Relaxed structures: GeSi3

Biaxial strain was applied to GeSi3 in the (001) plane. Positive strain is tensile. The atoms and the rest of the lattice relaxed, so that the only stress is the imposed one.

GeSi3 (P-4m2), relaxed in WC (GPAW):
{"group": "P-4m2", "cell": {"a": 3.888, "c": 5.488}, "sites": [["Ge", "1b", 0.5, 0.5, 0], ["Si", "1d", 0, 0, 0.5], ["Si", "2g", 0, 0.5, 0.7442]]}

GeSi3 (P-4m2), relaxed in optPBE-vdW (VASP):
{"group": "P-4m2", "cell": {"a": 3.923, "c": 5.542}, "sites": [["Ge", "1b", 0.5, 0.5, 0], ["Si", "1d", 0, 0, 0.5], ["Si", "2g", 0, 0.5, 0.7442]]}

GeSi3 (P-4m2), relaxed in rSCAN (VASP):
{"group": "P-4m2", "cell": {"a": 3.886, "c": 5.489}, "sites": [["Ge", "1b", 0.5, 0.5, 0], ["Si", "1d", 0, 0, 0.5], ["Si", "2g", 0, 0.5, 0.7443]]}

GeSi3 (P-4m2), -1.5% biaxial strain in the (001) plane, relaxed in r2SCAN (VASP):
{"group": "P-4m2", "cell": {"a": 3.826, "c": 5.545}, "sites": [["Ge", "1b", 0.5, 0.5, 0], ["Si", "1d", 0, 0, 0.5], ["Si", "2g", 0, 0.5, 0.7451]]}

GeSi3 (P-4m2), -1.5% biaxial strain in the (001) plane, relaxed in WC (GPAW):
{"group": "P-4m2", "cell": {"a": 3.83, "c": 5.553}, "sites": [["Ge", "1b", 0.5, 0.5, 0], ["Si", "1d", 0, 0, 0.5], ["Si", "2g", 0, 0.5, 0.7444]]}

GeSi3 (P-4m2), -1.5% biaxial strain in the (001) plane, relaxed in optPBE-vdW (VASP):
{"group": "P-4m2", "cell": {"a": 3.864, "c": 5.6}, "sites": [["Ge", "1b", 0.5, 0.5, 0], ["Si", "1d", 0, 0, 0.5], ["Si", "2g", 0, 0.5, 0.7443]]}

GeSi3 (P-4m2), -1.5% biaxial strain in the (001) plane, relaxed in rSCAN (VASP):
{"group": "P-4m2", "cell": {"a": 3.828, "c": 5.548}, "sites": [["Ge", "1b", 0.5, 0.5, 0], ["Si", "1d", 0, 0, 0.5], ["Si", "2g", 0, 0.5, 0.7444]]}

GeSi3 (P-4m2), -0.75% biaxial strain in the (001) plane, relaxed in r2SCAN (VASP):
{"group": "P-4m2", "cell": {"a": 3.855, "c": 5.515}, "sites": [["Ge", "1b", 0.5, 0.5, 0], ["Si", "1d", 0, 0, 0.5], ["Si", "2g", 0, 0.5, 0.745]]}

GeSi3 (P-4m2), -0.75% biaxial strain in the (001) plane, relaxed in PBEsol (VASP):
{"group": "P-4m2", "cell": {"a": 3.853, "c": 5.511}, "sites": [["Ge", "1b", 0.5, 0.5, 0], ["Si", "1d", 0, 0, 0.5], ["Si", "2g", 0, 0.5, 0.745]]}

GeSi3 (P-4m2), -0.75% biaxial strain in the (001) plane, relaxed in WC (GPAW):
{"group": "P-4m2", "cell": {"a": 3.859, "c": 5.521}, "sites": [["Ge", "1b", 0.5, 0.5, 0], ["Si", "1d", 0, 0, 0.5], ["Si", "2g", 0, 0.5, 0.7443]]}

GeSi3 (P-4m2), -0.75% biaxial strain in the (001) plane, relaxed in optPBE-vdW (VASP):
{"group": "P-4m2", "cell": {"a": 3.893, "c": 5.572}, "sites": [["Ge", "1b", 0.5, 0.5, 0], ["Si", "1d", 0, 0, 0.5], ["Si", "2g", 0, 0.5, 0.7442]]}

GeSi3 (P-4m2), -0.75% biaxial strain in the (001) plane, relaxed in rSCAN (VASP):
{"group": "P-4m2", "cell": {"a": 3.857, "c": 5.519}, "sites": [["Ge", "1b", 0.5, 0.5, 0], ["Si", "1d", 0, 0, 0.5], ["Si", "2g", 0, 0.5, 0.7444]]}

GeSi3 (P-4m2), +0.75% biaxial strain in the (001) plane, relaxed in r2SCAN (VASP):
{"group": "P-4m2", "cell": {"a": 3.913, "c": 5.456}, "sites": [["Ge", "1b", 0.5, 0.5, 0], ["Si", "1d", 0, 0, 0.5], ["Si", "2g", 0, 0.5, 0.7449]]}

GeSi3 (P-4m2), +0.75% biaxial strain in the (001) plane, relaxed in PBEsol (VASP):
{"group": "P-4m2", "cell": {"a": 3.911, "c": 5.446}, "sites": [["Ge", "1b", 0.5, 0.5, 0], ["Si", "1d", 0, 0, 0.5], ["Si", "2g", 0, 0.5, 0.7448]]}

GeSi3 (P-4m2), +0.75% biaxial strain in the (001) plane, relaxed in WC (GPAW):
{"group": "P-4m2", "cell": {"a": 3.917, "c": 5.455}, "sites": [["Ge", "1b", 0.5, 0.5, 0], ["Si", "1d", 0, 0, 0.5], ["Si", "2g", 0, 0.5, 0.7442]]}

GeSi3 (P-4m2), +0.75% biaxial strain in the (001) plane, relaxed in optPBE-vdW (VASP):
{"group": "P-4m2", "cell": {"a": 3.952, "c": 5.512}, "sites": [["Ge", "1b", 0.5, 0.5, 0], ["Si", "1d", 0, 0, 0.5], ["Si", "2g", 0, 0.5, 0.7441]]}

GeSi3 (P-4m2), +0.75% biaxial strain in the (001) plane, relaxed in rSCAN (VASP):
{"group": "P-4m2", "cell": {"a": 3.915, "c": 5.459}, "sites": [["Ge", "1b", 0.5, 0.5, 0], ["Si", "1d", 0, 0, 0.5], ["Si", "2g", 0, 0.5, 0.7443]]}

GeSi3 (P-4m2), +1.5% biaxial strain in the (001) plane, relaxed in r2SCAN (VASP):
{"group": "P-4m2", "cell": {"a": 3.942, "c": 5.426}, "sites": [["Ge", "1b", 0.5, 0.5, 0], ["Si", "1d", 0, 0, 0.5], ["Si", "2g", 0, 0.5, 0.7448]]}

GeSi3 (P-4m2), +1.5% biaxial strain in the (001) plane, relaxed in PBEsol (VASP):
{"group": "P-4m2", "cell": {"a": 3.94, "c": 5.413}, "sites": [["Ge", "1b", 0.5, 0.5, 0], ["Si", "1d", 0, 0, 0.5], ["Si", "2g", 0, 0.5, 0.7447]]}

GeSi3 (P-4m2), +1.5% biaxial strain in the (001) plane, relaxed in WC (GPAW):
{"group": "P-4m2", "cell": {"a": 3.946, "c": 5.422}, "sites": [["Ge", "1b", 0.5, 0.5, 0], ["Si", "1d", 0, 0, 0.5], ["Si", "2g", 0, 0.5, 0.7441]]}

GeSi3 (P-4m2), +1.5% biaxial strain in the (001) plane, relaxed in optPBE-vdW (VASP):
{"group": "P-4m2", "cell": {"a": 3.982, "c": 5.483}, "sites": [["Ge", "1b", 0.5, 0.5, 0], ["Si", "1d", 0, 0, 0.5], ["Si", "2g", 0, 0.5, 0.744]]}

GeSi3 (P-4m2), +1.5% biaxial strain in the (001) plane, relaxed in rSCAN (VASP):
{"group": "P-4m2", "cell": {"a": 3.944, "c": 5.429}, "sites": [["Ge", "1b", 0.5, 0.5, 0], ["Si", "1d", 0, 0, 0.5], ["Si", "2g", 0, 0.5, 0.7442]]}

GeSi3 (P-4m2), +1.5% biaxial strain in the (001) plane, other dimensions held, relaxed in r2SCAN (VASP):
{"group": "P-4m2", "cell": {"a": 3.942, "c": 5.486}, "sites": [["Ge", "1b", 0.5, 0.5, 0], ["Si", "1d", 0, 0, 0.5], ["Si", "2g", 0, 0.5, 0.7448]]}

GeSi3 (P-4m2), +1.5% biaxial strain in the (001) plane, other dimensions held, relaxed in PBEsol (VASP):
{"group": "P-4m2", "cell": {"a": 3.94, "c": 5.479}, "sites": [["Ge", "1b", 0.5, 0.5, 0], ["Si", "1d", 0, 0, 0.5], ["Si", "2g", 0, 0.5, 0.7448]]}

GeSi3 (P-4m2), +1.5% biaxial strain in the (001) plane, other dimensions held, relaxed in WC (GPAW):
{"group": "P-4m2", "cell": {"a": 3.946, "c": 5.488}, "sites": [["Ge", "1b", 0.5, 0.5, 0], ["Si", "1d", 0, 0, 0.5], ["Si", "2g", 0, 0.5, 0.7442]]}

GeSi3 (P-4m2), +1.5% biaxial strain in the (001) plane, other dimensions held, relaxed in optPBE-vdW (VASP):
{"group": "P-4m2", "cell": {"a": 3.982, "c": 5.542}, "sites": [["Ge", "1b", 0.5, 0.5, 0], ["Si", "1d", 0, 0, 0.5], ["Si", "2g", 0, 0.5, 0.7441]]}

GeSi3 (P-4m2), +1.5% biaxial strain in the (001) plane, other dimensions held, relaxed in rSCAN (VASP):
{"group": "P-4m2", "cell": {"a": 3.944, "c": 5.489}, "sites": [["Ge", "1b", 0.5, 0.5, 0], ["Si", "1d", 0, 0, 0.5], ["Si", "2g", 0, 0.5, 0.7443]]}
